Relaxed structures: HfZr3N2

One point defect at a time was put into HfZr3N2: N vacancy (next to 6 Zr); N vacancy (next to 2 Hf and 4 Zr); Zr-on-Hf antisite. The perfect cell has 36 atoms. Its lattice was held, and the atoms relaxed.

HfZr3N2 (P-3m1), relaxed in r2SCAN:
{"group": "P-3m1", "cell": {"a": 6.541, "c": 5.236}, "sites": [["Hf", "2d", "1/3", "2/3", 0.2314], ["N", "1a", 0, 0, 0], ["N", "3e", 0, 0.5, 0], ["Zr", "6i", 0.1661, 0.3322, 0.7539]]}

HfZr3N2 (P-3m1), relaxed in PBEsol:
{"group": "P-3m1", "cell": {"a": 6.488, "c": 5.19}, "sites": [["Hf", "2d", "1/3", "2/3", 0.7684], ["N", "1a", 0, 0, 0], ["N", "3e", 0, 0.5, 0], ["Zr", "6i", 0.1664, 0.3327, 0.2446]]}

A neutral N vacancy (next to 6 Zr) in HfZr3N2 (P-3m1), 36-atom cell, relaxed in r2SCAN:
{"group": "R-3", "cell": {"a": 11.329, "c": 15.708}, "sites": [["Hf", "18f", 0.0002, 0.6682, 0.9232], ["N", "6c", 0, 0, 0.3337], ["N", "9e", 0, 0.5, 0], ["N", "18f", 0.0021, 0.5011, 0.3329], ["Zr", "18f", 0.0004, 0.1661, 0.2511], ["Zr", "18f", 0.0005, 0.171, 0.9157], ["Zr", "18f", 0.0009, 0.834, 0.4155]]}

A neutral N vacancy (next to 6 Zr) in HfZr3N2 (P-3m1), 36-atom cell, relaxed in PBEsol:
{"group": "R-3", "cell": {"a": 11.237, "c": 15.569}, "sites": [["Hf", "18f", 0.0001, 0.6681, 0.9228], ["N", "6c", 0, 0, 0.3337], ["N", "9e", 0, 0.5, 0], ["N", "18f", 0.0015, 0.5008, 0.333], ["Zr", "18f", 0.0003, 0.1664, 0.2518], ["Zr", "18f", 0.0004, 0.1709, 0.9163], ["Zr", "18f", 0.0007, 0.8338, 0.4149]]}

A neutral N vacancy (next to 2 Hf and 4 Zr) in HfZr3N2 (P-3m1), 36-atom cell, relaxed in r2SCAN:
{"group": "P-1", "cell": {"a": 8.379, "b": 8.379, "c": 8.379, "alpha": 85.08, "beta": 85.08, "gamma": 85.08}, "sites": [["Hf", "2i", 0.0925, 0.4203, 0.7469], ["Hf", "2i", 0.2442, 0.9116, 0.5775], ["Hf", "2i", 0.4227, 0.7569, 0.0902], ["N", "1b", 0, 0, 0.5], ["N", "1d", 0.5, 0, 0], ["N", "1h", 0.5, 0.5, 0.5], ["N", "2i", 0.1677, 0.165, 0.1681], ["N", "2i", 0.1688, 0.6682, 0.6638], ["N", "2i", 0.3338, 0.8339, 0.3337], ["N", "2i", 0.3355, 0.3307, 0.8313], ["Zr", "2i", 0.0817, 0.2497, 0.4133], ["Zr", "2i", 0.0834, 0.7539, 0.9124], ["Zr", "2i", 0.0852, 0.9188, 0.2516], ["Zr", "2i", 0.2492, 0.0854, 0.919], ["Zr", "2i", 0.253, 0.5845, 0.4174], ["Zr", "2i", 0.2545, 0.413, 0.0822], ["Zr", "2i", 0.4149, 0.5815, 0.7498], ["Zr", "2i", 0.4156, 0.0832, 0.2481], ["Zr", "2i", 0.4179, 0.2519, 0.5825]]}

A neutral N vacancy (next to 2 Hf and 4 Zr) in HfZr3N2 (P-3m1), 36-atom cell, relaxed in PBEsol:
{"group": "P-1", "cell": {"a": 8.308, "b": 8.308, "c": 8.308, "alpha": 85.11, "beta": 85.11, "gamma": 85.11}, "sites": [["Hf", "2i", 0.0897, 0.4228, 0.7564], ["Hf", "2i", 0.2524, 0.908, 0.5797], ["Hf", "2i", 0.4223, 0.7558, 0.0885], ["N", "1c", 0, 0.5, 0], ["N", "1d", 0.5, 0, 0], ["N", "1h", 0.5, 0.5, 0.5], ["N", "2i", 0.1678, 0.1674, 0.1657], ["N", "2i", 0.1684, 0.6654, 0.6687], ["N", "2i", 0.3337, 0.3337, 0.8339], ["N", "2i", 0.3354, 0.8316, 0.3324], ["Zr", "2i", 0.0809, 0.7498, 0.9142], ["Zr", "2i", 0.082, 0.2534, 0.4127], ["Zr", "2i", 0.0877, 0.9171, 0.2467], ["Zr", "2i", 0.2476, 0.4148, 0.0824], ["Zr", "2i", 0.2507, 0.5856, 0.419], ["Zr", "2i", 0.252, 0.0856, 0.9193], ["Zr", "2i", 0.413, 0.0811, 0.2491], ["Zr", "2i", 0.4163, 0.5814, 0.7479], ["Zr", "2i", 0.418, 0.2531, 0.5851]]}

A neutral Zr-on-Hf antisite in HfZr3N2 (P-3m1), 36-atom cell, relaxed in r2SCAN:
{"group": "R3", "cell": {"a": 11.329, "c": 15.708}, "sites": [["Hf", "3a", 0, 0, 0.5896], ["Hf", "3a", 0, 0, 0.9224], ["Hf", "9b", 0.001, 0.6673, 0.7443], ["N", "9b", 0.0001, 0.8311, 0.3341], ["N", "9b", 0.0001, 0.3336, 0.9999], ["N", "9b", 0.0001, 0.8335, 0.6668], ["N", "9b", 0.1667, 0.1664, 0.9999], ["Zr", "3a", 0, 0, 0.2553], ["Zr", "9b", 0, 0.1672, 0.7489], ["Zr", "9b", 0.0001, 0.4994, 0.2513], ["Zr", "9b", 0.0005, 0.4999, 0.5847], ["Zr", "9b", 0.1658, 0.4991, 0.7481], ["Zr", "9b", 0.1666, 0.4999, 0.0816], ["Zr", "9b", 0.1666, 0.334, 0.2515]]}

A neutral Zr-on-Hf antisite in HfZr3N2 (P-3m1), 36-atom cell, relaxed in PBEsol:
{"group": "R3", "cell": {"a": 11.237, "c": 15.569}, "sites": [["Hf", "3a", 0, 0, 0.2562], ["Hf", "3a", 0, 0, 0.589], ["Hf", "9b", 0.001, 0.6673, 0.411], ["N", "9b", 0.0001, 0.8314, 0.0006], ["N", "9b", 0.0001, 0.3336, 0.6666], ["N", "9b", 0.0002, 0.8335, 0.3335], ["N", "9b", 0.1666, 0.1664, 0.6665], ["Zr", "3a", 0, 0, 0.9222], ["Zr", "9b", 0, 0.1666, 0.0812], ["Zr", "9b", 0, 0.1674, 0.7476], ["Zr", "9b", 0.0002, 0.4997, 0.9185], ["Zr", "9b", 0.0005, 0.5001, 0.2518], ["Zr", "9b", 0.1663, 0.4996, 0.0817], ["Zr", "9b", 0.1669, 0.334, 0.9186]]}
